LaLiGa (P63/mmc)

LaLiGa was modelled from LaZnGa (P63/mmc) by replacing Zn by Hg, then replacing Hg by Li.

The geometry is from PBEsol (VASP, 520 eV cutoff) under symmetry constraints. Single-point runs followed with the hybrid HSE06 (our DFT code). Values from the machine-learned potential PET-OMAD-S and r2SCAN (our DFT code) follow a separate relaxation.

Computing times, on virtual CPUs of a shared AMD EPYC server
Method | k-points | One run
PBEsol (VASP) | 10×10×5 | not given
MVS (VASP) | 10×10×5 | not given
r2SCAN (our DFT code) | 10×10×5 | 20 s on 1 CPU
HSE06 (our DFT code) | 8×8×4 | 49 s on 4 CPUs
PET-OMAD-S | n/a | under 1 s on 1 CPU
One run is the wall time to compute the 6-atom cell from scratch, at fixed geometry with those k-points, plus any analysis of its bands, orbitals and charges, which differs between methods.

A machine-learned potential finds that this structure, once disturbed, distorts and gains at least 23 meV per atom. HSE06 tends to make a metal's bands too wide and its moments too large, so a GGA is often nearer to measurement. The density of states is a broadened average over interpolated bands, and can be 20% or more from the value at the Fermi level itself.

Property | PBEsol | HSE06 | PET-OMAD-S | r2SCAN
Formation energy (eV/atom) | −0.349 | n/a | −0.391 | −0.390
Volume per atom (Å³) | 22.33 | n/a | 22.21 | 23.59
Bulk modulus (GPa) | n/a | n/a | 42 | 39
Density of states at E_F (states/eV per atom) | 0.84 | 0.67 | n/a | 0.93
Shear modulus (GPa) | n/a | n/a | 17 | 15
Debye temperature from elasticity (K) | n/a | n/a | 213 | 201
Highest phonon at Γ (cm⁻¹) | n/a | n/a | 346 | 353

It has no band gap in PBEsol, and the states at the Fermi level are mainly La d and Ga p. It has none in HSE06 either. r2SCAN in the program GPAW has no result, as it didn't converge within the allowed steps.

At 0 K, r2SCAN finds no imaginary vibration at the zone centre, though PET-OMAD-S finds it unstable, with imaginary vibration in a supercell of 48 atoms (down to 30i cm⁻¹).

The crystal is hexagonal (P63/mmc). Its primitive cell in extended XYZ format, in Å:
6
Lattice="4.8105 0 0 -2.4052 4.166 0 0 0 6.6848" pbc="T T T"
Li 0 2.777 1.671
Li 2.405 1.389 5.014
Ga 0 2.777 5.014
Ga 2.405 1.389 1.671
La 0 0 0
La 0 0 3.342